Relaxed structures from a DFT study of Na on Al's site in AlN (P63mc)

They can include metastable forms and reference structures, such as a clean host or a free molecule. Learned potentials proposed many of the starting structures, and made any amorphous part.

A periodic cell (Al31N32Na, charge +2), relaxed in HSE06:
64
Lattice="7.7677 2.6908 -4.9791 -1.5535 8.0724 -4.9791 7.7677 2.6908 4.9791" pbc="T T T"
N 4.661 9.897 -8.053
N 7.763 9.891 -8.067
Al 3.099 8.979 -7.463
Al 6.215 8.972 -7.44
N 7.776 6.529 -5.683
N 3.112 8.986 -5.561
N 6.209 9.015 -5.566
N 9.362 9.03 -5.56
N 4.639 6.322 -5.544
N 10.919 11.719 -5.532
Al 6.246 7.21 -5
Al 9.28 7.25 -4.979
Al 4.701 9.849 -4.956
Al 7.788 9.833 -4.968
Al 10.881 9.894 -4.952
Al 3.073 7.23 -4.942
Al 12.528 12.393 -4.924
Al 4.343 4.697 -4.823
Na 7.912 4.742 -4.614
N 1.598 4.534 -3.087
N 4.67 4.479 -3.053
N 6.217 7.147 -3.099
N 3.121 7.2 -3.057
N 9.319 7.194 -3.064
N 7.748 9.839 -3.07
N 4.666 9.851 -3.066
N 10.872 9.887 -3.057
N 13.942 9.887 -3.056
N 10.867 4.491 -3.05
N 12.428 7.177 -3.013
Al 0.005 3.641 -2.515
N 7.773 4.48 -2.521
Al 1.57 6.3 -2.466
Al 4.679 6.304 -2.455
Al 10.853 6.314 -2.452
Al 6.214 8.906 -2.486
Al 9.319 8.99 -2.483
Al 12.422 8.991 -2.462
Al 3.075 3.593 -2.445
Al 6.195 3.574 -2.374
Al 9.347 3.56 -2.359
Al 7.766 6.333 -2.399
Al 3.134 8.972 -2.436
N 3.077 3.618 -0.555
N 4.636 6.268 -0.572
N 10.87 6.29 -0.564
N 6.205 8.77 -0.583
N 9.312 9.018 -0.577
N 6.113 3.556 -0.479
N 9.417 3.558 -0.475
N 7.779 6.362 -0.545
Al 7.777 4.517 -0.25
Al 4.626 4.538 0.049
Al 9.287 7.206 0.029
Al 7.686 9.675 0.035
Al 10.919 4.505 0.058
Al 6.2 7.075 0.063
Al 3.441 2.007 0.156
N 7.764 4.604 1.682
N 10.857 4.495 1.967
Al 6.306 3.635 2.196
Al 9.223 3.618 2.169
N 7.135 3.148 3.974
N 8.408 3.131 3.955

A periodic cell (Al31N32Na, charge +1, net moment 3 μB), relaxed in HSE06:
64
Lattice="7.7677 2.6908 -4.9791 -1.5535 8.0724 -4.9791 7.7677 2.6908 4.9791" pbc="T T T"
N 4.659 9.87 -8.04
N 7.771 9.862 -8.036
Al 3.108 8.968 -7.459
Al 6.211 8.974 -7.456
N 7.762 6.594 -5.663
N 4.663 6.277 -5.556
N 3.132 8.963 -5.564
N 6.209 8.992 -5.565
N 9.335 8.983 -5.565
N 10.87 11.64 -5.565
Na 7.774 4.48 -5.084
Al 3.103 7.177 -4.97
Al 4.665 9.87 -4.974
Al 7.774 9.854 -4.978
Al 10.876 9.865 -4.96
Al 4.579 4.512 -4.934
Al 6.15 7.231 -4.934
Al 9.377 7.224 -4.935
Al 12.414 12.484 -4.935
N 1.566 4.492 -3.086
N 4.654 4.487 -3.055
N 10.879 4.483 -3.057
N 3.108 7.174 -3.078
N 6.208 7.179 -3.055
N 9.316 7.174 -3.06
N 12.403 7.188 -3.089
N 7.767 9.845 -3.088
N 4.66 9.851 -3.087
N 10.869 9.869 -3.064
N 13.958 9.881 -3.089
N 7.767 4.485 -2.866
Al 3.101 3.584 -2.48
Al 6.205 3.587 -2.452
Al 1.566 6.278 -2.481
Al 4.655 6.281 -2.475
Al 7.763 6.286 -2.452
Al 10.868 6.278 -2.477
Al 3.113 8.958 -2.481
Al 6.214 8.975 -2.48
Al 9.322 8.968 -2.48
Al 12.422 8.972 -2.483
Al 9.329 3.582 -2.447
N 1.835 0.733 -0.689
N 13.705 6.125 -0.684
N 3.098 3.582 -0.578
N 4.652 6.283 -0.584
N 10.852 6.271 -0.586
N 9.338 8.95 -0.585
N 6.214 8.979 -0.578
N 6.193 3.586 -0.544
N 9.335 3.579 -0.54
N 7.758 6.296 -0.544
Al 3.189 1.818 0.045
Al 4.649 4.5 0.001
Al 7.765 4.485 -0.019
Al 10.887 4.484 0.001
Al 6.194 7.177 0.001
Al 9.32 7.169 0.005
Al 7.787 9.782 0.045
N 10.892 4.495 1.891
N 7.764 4.486 1.952
Al 6.179 3.575 2.404
Al 9.35 3.57 2.397
Al 7.761 6.314 2.404

A periodic cell (Al31N32Na, charge -1, net moment 1 μB), relaxed in DD-RSH-CAM:
64
Lattice="7.7677 2.6908 -4.9791 -1.5535 8.0724 -4.9791 7.7677 2.6908 4.9791" pbc="T T T"
N 4.659 9.873 -8.044
N 7.779 9.858 -8.048
Al 6.225 8.977 -7.454
Al 3.104 8.972 -7.447
N 7.752 6.532 -5.651
N 4.66 6.285 -5.558
N 3.148 8.97 -5.559
N 6.198 9.017 -5.566
N 9.354 8.998 -5.564
N 10.882 11.646 -5.566
Na 7.754 4.474 -4.995
Al 0.043 7.172 -4.982
Al 3.1 7.184 -4.98
Al 6.226 7.215 -4.981
Al 9.297 7.192 -4.986
Al 4.661 9.868 -4.966
Al 7.779 9.857 -4.977
Al 10.878 9.864 -4.965
Al 4.579 4.52 -4.944
Al 12.431 12.483 -4.941
N 1.573 4.488 -3.088
N 4.658 4.486 -3.062
N 10.884 4.483 -3.067
N 3.111 7.172 -3.08
N 6.21 7.183 -3.068
N 9.314 7.178 -3.075
N 12.399 7.192 -3.087
N 7.767 9.844 -3.094
N 4.66 9.853 -3.079
N 10.872 9.872 -3.067
N 13.955 9.883 -3.09
N 7.76 4.477 -2.789
Al -0.004 3.618 -2.477
Al 3.098 3.582 -2.473
Al 9.317 3.587 -2.459
Al 1.56 6.273 -2.477
Al 4.668 6.286 -2.486
Al 7.765 6.269 -2.461
Al 10.856 6.275 -2.495
Al 3.108 8.961 -2.489
Al 6.222 8.971 -2.486
Al 9.316 8.965 -2.478
Al 12.428 8.977 -2.48
Al 6.221 3.594 -2.428
N 1.773 0.764 -0.674
N 13.693 6.12 -0.707
N 3.097 3.586 -0.581
N 4.659 6.284 -0.59
N 10.858 6.266 -0.593
N 9.352 8.925 -0.584
N 6.222 8.973 -0.583
N 6.175 3.585 -0.522
N 9.353 3.573 -0.548
N 7.761 6.311 -0.548
Al 3.116 1.77 -0.004
Al 4.629 4.494 0.004
Al 7.775 4.49 -0.046
Al 10.885 4.478 0.009
Al 6.211 7.179 0.01
Al 9.317 7.165 0.013
N 7.77 4.488 1.908
N 10.9 4.499 1.888
Al 6.2 3.59 2.382
Al 9.351 3.571 2.498

A periodic cell (Al31N32Na, charge -2), relaxed in DD-RSH-CAM:
64
Lattice="7.7677 2.6908 -4.9791 -1.5535 8.0724 -4.9791 7.7677 2.6908 4.9791" pbc="T T T"
N 4.657 9.872 -8.056
N 7.775 9.862 -8.049
Al 3.111 8.975 -7.455
Al 6.212 8.98 -7.463
N 7.759 6.544 -5.655
N 4.66 6.277 -5.56
N 3.155 8.966 -5.563
N 6.198 9.017 -5.57
N 9.353 8.996 -5.565
N 10.867 11.618 -5.564
Na 7.769 4.483 -4.978
Al 0.032 7.174 -4.988
Al 3.108 7.174 -4.983
Al 6.224 7.208 -4.99
Al 9.299 7.194 -4.989
Al 4.663 9.877 -4.964
Al 7.778 9.854 -4.977
Al 10.879 9.863 -4.966
Al 12.401 12.566 -4.989
N 1.57 4.491 -3.085
N 4.654 4.486 -3.072
N 10.882 4.48 -3.069
N 3.108 7.174 -3.082
N 6.209 7.181 -3.072
N 9.314 7.175 -3.076
N 12.398 7.193 -3.09
N 4.662 9.847 -3.085
N 7.768 9.838 -3.093
N 10.87 9.869 -3.064
N 13.95 9.883 -3.09
N 7.768 4.484 -2.767
Al -0.006 3.612 -2.476
Al 3.105 3.585 -2.484
Al 6.219 3.595 -2.454
Al 1.557 6.274 -2.479
Al 4.665 6.276 -2.496
Al 7.763 6.27 -2.454
Al 10.864 6.274 -2.483
Al 3.112 8.967 -2.478
Al 6.215 8.972 -2.484
Al 9.318 8.961 -2.477
Al 12.426 8.97 -2.476
Al 9.315 3.591 -2.449
N 1.79 0.761 -0.678
N 13.747 6.152 -0.676
N 3.099 3.584 -0.584
N 4.659 6.279 -0.593
N 10.824 6.266 -0.591
N 9.347 8.928 -0.584
N 6.213 8.977 -0.584
N 6.173 3.583 -0.541
N 9.351 3.57 -0.54
N 7.751 6.315 -0.541
Al 3.124 1.767 -0.008
Al 4.639 4.487 0.008
Al 7.763 4.487 -0.039
Al 10.89 4.48 0.003
Al 12.405 7.148 -0.011
Al 6.201 7.191 0.008
Al 9.313 7.166 0.015
N 7.765 4.486 1.906
N 10.898 4.497 1.887
Al 6.19 3.58 2.502
Al 9.343 3.574 2.497

A periodic cell (Al31N32Na, charge -1, net moment 1 μB), relaxed in DD-RSH-CAM:
64
Lattice="7.7677 2.6908 -4.9791 -1.5535 8.0724 -4.9791 7.7677 2.6908 4.9791" pbc="T T T"
N 4.657 9.869 -8.054
N 7.772 9.86 -8.047
Al 3.111 8.971 -7.457
Al 6.208 8.983 -7.475
N 7.759 6.612 -5.689
N 4.654 6.269 -5.555
N 3.161 8.957 -5.563
N 6.214 8.989 -5.574
N 9.337 8.968 -5.568
N 10.865 11.614 -5.563
Na 7.769 4.504 -4.997
Al 0.024 7.181 -4.984
Al 3.094 7.171 -4.978
Al 4.664 9.872 -4.965
Al 7.777 9.854 -4.968
Al 10.878 9.861 -4.963
Al 12.401 12.568 -4.986
Al 6.136 7.23 -4.943
Al 9.389 7.21 -4.94
N 1.564 4.488 -3.08
N 4.649 4.48 -3.067
N 10.886 4.475 -3.066
N 3.107 7.168 -3.079
N 6.207 7.171 -3.062
N 9.314 7.167 -3.066
N 12.4 7.188 -3.089
N 4.667 9.841 -3.087
N 7.766 9.836 -3.089
N 10.865 9.861 -3.064
N 13.949 9.878 -3.086
N 7.769 4.497 -2.791
Al 3.107 3.576 -2.484
Al 6.222 3.594 -2.463
Al 9.316 3.591 -2.458
Al 1.555 6.277 -2.489
Al 4.653 6.264 -2.483
Al 10.874 6.262 -2.472
Al 3.115 8.962 -2.476
Al 6.214 8.974 -2.473
Al 9.313 8.964 -2.467
Al 12.417 8.962 -2.478
Al 7.763 6.269 -2.425
N 1.779 0.774 -0.673
N 13.756 6.163 -0.673
N 3.106 3.573 -0.581
N 4.653 6.27 -0.586
N 10.824 6.262 -0.584
N 9.338 8.929 -0.579
N 6.21 8.976 -0.58
N 6.185 3.574 -0.549
N 9.35 3.56 -0.545
N 7.747 6.311 -0.52
Al 3.134 1.753 -0.001
Al 4.655 4.477 0.011
Al 7.768 4.473 -0.047
Al 10.888 4.473 0.004
Al 12.399 7.138 -0.002
Al 6.188 7.195 0.004
Al 9.318 7.168 0.011
N 7.764 4.476 1.909
N 10.896 4.492 1.887
Al 7.757 6.287 2.376
Al 6.183 3.569 2.502
Al 9.35 3.568 2.5

A periodic cell (Al31N32Na, net moment 2 μB), relaxed in DD-RSH-CAM:
64
Lattice="7.7677 2.6908 -4.9791 -1.5535 8.0724 -4.9791 7.7677 2.6908 4.9791" pbc="T T T"
N 4.656 9.861 -8.058
N 7.773 9.855 -8.052
Al 6.21 8.976 -7.476
N 7.761 6.617 -5.677
N 4.655 6.27 -5.562
N 3.161 8.964 -5.569
N 6.214 8.994 -5.577
N 9.332 8.977 -5.574
N 10.861 11.62 -5.567
Na 7.776 4.53 -5.006
Al 3.096 7.173 -4.986
Al 6.131 7.235 -4.955
Al 9.396 7.22 -4.951
Al 4.668 9.873 -4.97
Al 7.773 9.856 -4.97
Al 10.878 9.865 -4.97
Al 12.402 12.559 -4.988
N 1.558 4.488 -3.087
N 4.642 4.483 -3.071
N 10.891 4.48 -3.07
N 3.106 7.173 -3.087
N 6.208 7.174 -3.071
N 9.317 7.166 -3.074
N 12.41 7.182 -3.093
N 7.768 9.846 -3.089
N 4.666 9.858 -3.089
N 10.87 9.857 -3.072
N 13.955 9.877 -3.093
N 7.768 4.487 -2.755
Al 6.144 3.548 -2.462
Al 9.395 3.546 -2.451
Al 3.095 3.575 -2.489
Al 1.562 6.273 -2.495
Al 4.647 6.271 -2.487
Al 10.882 6.267 -2.474
Al 3.124 8.963 -2.48
Al 6.21 8.987 -2.478
Al 9.322 8.973 -2.475
Al 12.422 8.96 -2.484
Al 10.874 11.65 -2.483
Al 7.762 6.354 -2.421
N 1.77 0.783 -0.645
N 3.112 3.577 -0.586
N 6.209 3.59 -0.571
N 9.326 3.579 -0.563
N 13.774 6.175 -0.641
N 4.652 6.273 -0.594
N 10.826 6.266 -0.589
N 9.335 8.929 -0.587
N 6.21 8.971 -0.587
N 7.747 6.285 -0.543
Al 3.145 1.761 -0.004
Al 4.657 4.487 0.006
Al 7.768 4.474 0.026
Al 10.889 4.483 0.004
Al 12.392 7.148 -0.006
Al 6.182 7.191 0.001
Al 9.321 7.168 0.006
Al 7.79 9.862 -0.01
N 7.765 4.482 1.938
N 10.89 4.488 1.889
Al 7.756 6.299 2.395
Al 6.184 3.575 2.52
Al 9.353 3.569 2.518

A periodic cell (Al31N32Na, charge +2), relaxed in DD-RSH-CAM:
64
Lattice="7.7677 2.6908 -4.9791 -1.5535 8.0724 -4.9791 7.7677 2.6908 4.9791" pbc="T T T"
N 4.662 9.897 -8.055
N 7.762 9.892 -8.068
Al 3.1 8.98 -7.465
Al 6.216 8.972 -7.441
N 7.776 6.54 -5.684
N 3.11 8.987 -5.563
N 6.209 9.015 -5.569
N 9.365 9.029 -5.562
N 4.633 6.322 -5.543
N 10.92 11.717 -5.534
Al 6.243 7.212 -4.998
Al 9.284 7.251 -4.978
Al 4.702 9.849 -4.962
Al 7.79 9.833 -4.975
Al 3.068 7.234 -4.941
Al 10.882 9.893 -4.949
Al 12.53 12.39 -4.926
Al 4.331 4.704 -4.812
Na 7.913 4.748 -4.619
N 1.597 4.53 -3.086
N 6.219 7.145 -3.098
N 3.118 7.199 -3.055
N 9.32 7.191 -3.062
N 4.669 9.846 -3.076
N 7.749 9.836 -3.082
N 10.87 9.886 -3.054
N 13.942 9.885 -3.056
N 4.666 4.481 -3.047
N 10.872 4.493 -3.042
N 12.431 7.178 -3.016
Al 0.003 3.639 -2.514
N 7.772 4.483 -2.523
Al 1.567 6.297 -2.468
Al 4.678 6.307 -2.452
Al 6.218 8.905 -2.485
Al 9.316 8.988 -2.484
Al 12.423 8.991 -2.461
Al 3.072 3.589 -2.442
Al 6.197 3.575 -2.377
Al 9.344 3.563 -2.361
Al 7.766 6.333 -2.394
Al 10.857 6.317 -2.447
Al 3.14 8.972 -2.436
N 3.08 3.617 -0.553
N 4.637 6.267 -0.569
N 10.866 6.295 -0.56
N 6.206 8.766 -0.581
N 9.308 9.019 -0.578
N 6.116 3.557 -0.483
N 9.42 3.559 -0.478
N 7.777 6.36 -0.543
Al 7.78 4.518 -0.25
Al 4.63 4.538 0.047
Al 9.281 7.206 0.032
Al 7.682 9.676 0.035
Al 10.921 4.506 0.057
Al 6.199 7.077 0.063
Al 3.454 2.014 0.168
N 7.764 4.599 1.682
N 10.857 4.493 1.964
Al 6.308 3.627 2.193
Al 9.222 3.613 2.169
N 7.146 3.145 3.972
N 8.395 3.131 3.956

A periodic cell (Al31N32Na, charge +1, net moment 3 μB), relaxed in DD-RSH-CAM:
64
Lattice="7.7677 2.6908 -4.9791 -1.5535 8.0724 -4.9791 7.7677 2.6908 4.9791" pbc="T T T"
N 4.658 9.872 -8.037
N 7.773 9.862 -8.033
Al 3.108 8.97 -7.455
Al 6.21 8.977 -7.454
N 7.76 6.604 -5.673
N 4.662 6.277 -5.554
N 3.132 8.963 -5.561
N 6.209 8.99 -5.564
N 9.338 8.98 -5.562
N 10.873 11.639 -5.562
Na 7.773 4.48 -5.097
Al 3.101 7.178 -4.966
Al 4.666 9.869 -4.973
Al 7.776 9.853 -4.977
Al 10.875 9.865 -4.959
Al 4.571 4.515 -4.93
Al 6.143 7.237 -4.929
Al 9.381 7.228 -4.93
Al 12.412 12.477 -4.93
N 1.568 4.492 -3.086
N 4.655 4.486 -3.054
N 10.88 4.481 -3.054
N 3.11 7.173 -3.075
N 6.21 7.179 -3.054
N 9.314 7.174 -3.058
N 12.4 7.19 -3.089
N 4.661 9.849 -3.086
N 7.767 9.845 -3.089
N 10.866 9.871 -3.062
N 13.955 9.882 -3.089
N 7.767 4.485 -2.879
Al 3.103 3.583 -2.478
Al 1.567 6.278 -2.477
Al 4.658 6.279 -2.472
Al 10.865 6.277 -2.475
Al 3.114 8.957 -2.477
Al 6.215 8.975 -2.478
Al 9.32 8.967 -2.476
Al 12.419 8.974 -2.482
Al 6.215 3.594 -2.448
Al 9.319 3.588 -2.446
Al 7.762 6.274 -2.448
N 1.843 0.729 -0.697
N 13.695 6.12 -0.694
N 3.095 3.579 -0.576
N 4.652 6.283 -0.581
N 10.853 6.271 -0.585
N 9.338 8.949 -0.582
N 6.214 8.982 -0.576
N 6.188 3.584 -0.539
N 9.342 3.575 -0.538
N 7.757 6.302 -0.539
Al 4.647 4.499 0.002
Al 7.767 4.484 -0.039
Al 10.89 4.483 0.002
Al 6.194 7.179 0.002
Al 9.321 7.169 0.006
Al 3.196 1.818 0.05
Al 7.79 9.776 0.05
N 7.763 4.487 1.945
N 10.893 4.495 1.89
Al 6.177 3.574 2.386
Al 9.35 3.571 2.381
Al 7.76 6.317 2.386
